Relaxed structures: Rb2PdF5

One point defect at a time was put into Rb2PdF5: F vacancy (6-fold site); F interstitial. The perfect cell has 32 atoms. Its lattice was held, and the atoms relaxed.

Rb2PdF5 (P4/mmm), relaxed in r2SCAN (VASP):
{"group": "P4/mmm", "cell": {"a": 6.03, "c": 4.222}, "sites": [["F", "1b", 0, 0, 0.5], ["F", "4j", 0.2303, 0.2303, 0], ["Pd", "1a", 0, 0, 0], ["Rb", "2e", 0, 0.5, 0.5]]}

Rb2PdF5 (P4/mmm), relaxed in PBEsol (Quantum ESPRESSO):
{"group": "P4/mmm", "cell": {"a": 6.041, "c": 4.22}, "sites": [["F", "1b", 0, 0, 0.5], ["F", "4j", 0.2299, 0.2299, 0], ["Pd", "1a", 0, 0, 0], ["Rb", "2e", 0, 0.5, 0.5]]}

Rb2PdF5 (P4/mmm), relaxed in LDA (SIESTA):
{"group": "P4/mmm", "cell": {"a": 5.706, "c": 4.13}, "sites": [["F", "1b", 0, 0, 0.5], ["F", "4j", 0.2407, 0.2407, 0], ["Pd", "1a", 0, 0, 0], ["Rb", "2e", 0, 0.5, 0.5]]}

A neutral F vacancy (6-fold site) in Rb2PdF5 (P4/mmm), 32-atom cell, relaxed in r2SCAN (VASP):
{"group": "I4/mmm", "cell": {"a": 8.528, "c": 16.887}, "sites": [["F", "2b", 0, 0, 0.5], ["F", "4e", 0, 0, 0.2496], ["F", "16n", 0, 0.2294, 0.3733], ["F", "16n", 0, 0.2307, 0.1128], ["Pd", "4e", 0, 0, 0.1114], ["Pd", "4e", 0, 0, 0.3733], ["Rb", "8f", 0.25, 0.25, 0.25], ["Rb", "8h", 0.2458, 0.2458, 0.5]]}

A neutral F vacancy (6-fold site) in Rb2PdF5 (P4/mmm), 32-atom cell, relaxed in PBEsol (Quantum ESPRESSO):
{"group": "I4/mmm", "cell": {"a": 8.544, "c": 16.879}, "sites": [["F", "2b", 0, 0, 0.5], ["F", "4e", 0, 0, 0.2471], ["F", "16n", 0, 0.2292, 0.3718], ["F", "16n", 0, 0.2298, 0.11], ["Pd", "4e", 0, 0, 0.1089], ["Pd", "4e", 0, 0, 0.372], ["Rb", "8f", 0.25, 0.25, 0.25], ["Rb", "8h", 0.2447, 0.2447, 0.5]]}

A neutral F vacancy (6-fold site) in Rb2PdF5 (P4/mmm), 32-atom cell, relaxed in LDA (SIESTA):
{"group": "I4/mmm", "cell": {"a": 8.07, "c": 16.52}, "sites": [["F", "2b", 0, 0, 0.5], ["F", "4e", 0, 0, 0.2468], ["F", "16n", 0, 0.24, 0.3722], ["F", "16n", 0, 0.2406, 0.1128], ["Pd", "4e", 0, 0, 0.1104], ["Pd", "4e", 0, 0, 0.3721], ["Rb", "8f", 0.25, 0.25, 0.25], ["Rb", "8h", 0.2447, 0.2447, 0.5]]}

A neutral F interstitial in Rb2PdF5 (P4/mmm), 32-atom cell, relaxed in r2SCAN (VASP):
{"group": "I4/mmm", "cell": {"a": 8.528, "c": 16.887}, "sites": [["F", "2b", 0, 0, 0.5], ["F", "4c", 0, 0.5, 0], ["F", "4d", 0, 0.5, 0.25], ["F", "16n", 0, 0.272, 0.1272], ["F", "16n", 0, 0.2722, 0.3708], ["Pd", "8g", 0, 0.5, 0.1261], ["Rb", "8f", 0.25, 0.25, 0.25], ["Rb", "8h", 0.2238, 0.2238, 0.5]]}

A neutral F interstitial in Rb2PdF5 (P4/mmm), 32-atom cell, relaxed in PBEsol (Quantum ESPRESSO):
{"group": "I4/mmm", "cell": {"a": 8.544, "c": 16.879}, "sites": [["F", "2b", 0, 0, 0.5], ["F", "4c", 0, 0.5, 0], ["F", "4d", 0, 0.5, 0.25], ["F", "16n", 0, 0.2723, 0.1277], ["F", "16n", 0, 0.2724, 0.3708], ["Pd", "8g", 0, 0.5, 0.1262], ["Rb", "8f", 0.25, 0.25, 0.25], ["Rb", "8h", 0.2215, 0.2215, 0.5]]}
